Crystal record: Cr4GeS8 (F-43m)

This crystal was derived from V4GeS8 (Imm2) by replacing V by Cr.

Method
Quantum ESPRESSO relaxed the cell in PBE, with GBRV 1.5 ultrasoft PBE pseudopotentials, cutoffs of 45 Ry for the orbitals and 360 Ry for the density, and Gaussian smearing of 0.1 eV. That geometry also served for r2SCAN (VASP). A copy was also relaxed with the machine-learned potential PET-OMat-S.

Computing times, on virtual CPUs of a shared server
Method | k-points | One run
PBE (Quantum ESPRESSO) | 5×5×5 | 92 s on 8 CPUs
r2SCAN (VASP) | 5×5×5 | not given
PET-OMat-S | n/a | under 1 s on 1 CPU
One run is the wall time to compute the 13-atom cell from scratch, at fixed geometry with those k-points, plus any analysis of its bands, orbitals and charges, which differs between methods.

The properties listed below are for a state with no moment on Cr. The formation energy's elemental references include the S8 molecule. A review of the runs doubts the volume per atom, band gap, formation energy, harmonic-mean electron mass and bulk modulus, as the run may have ended in a false, metastable or unconverged electronic or spin state.

Structure
The crystal is cubic (F-43m). Its primitive cell in POSCAR format:
Cr4GeS8
1.0
3.3413 3.3413 4.7253
3.3413 -3.3413 4.7253
6.6827 0 0
S Cr Ge
8 4 1
Direct
0.6286 0.6286 0.1114
0.6286 0.6286 0.6314
0.1377 0.1377 0.5842
0.1377 0.1377 0.1405
0.1087 0.6286 0.6314
0.6286 0.1087 0.6314
0.5814 0.1377 0.1405
0.1377 0.5814 0.1405
0.3983 0.7996 0.4011
0.7996 0.3983 0.4011
0.3983 0.3983 0.4011
0.3983 0.3983 0.8024
0.9986 0.9986 0.0014

Ge has 4 S at 2.28 Å.

Properties
Band gap (eV): PBE gives 0.04, r2SCAN gives 0.35
Formation energy (eV/atom): PBE gives −0.627, PET-OMat-S gives −0.623
Volume per atom (Å³): PBE gives 16.23, PET-OMat-S gives 16.29
Bulk modulus (GPa): PET-OMat-S gives 85
Harmonic-mean electron mass (m_e): r2SCAN gives 0.381

Stability
At 0 K, PET-OMat-S finds no imaginary vibration at the zone centre.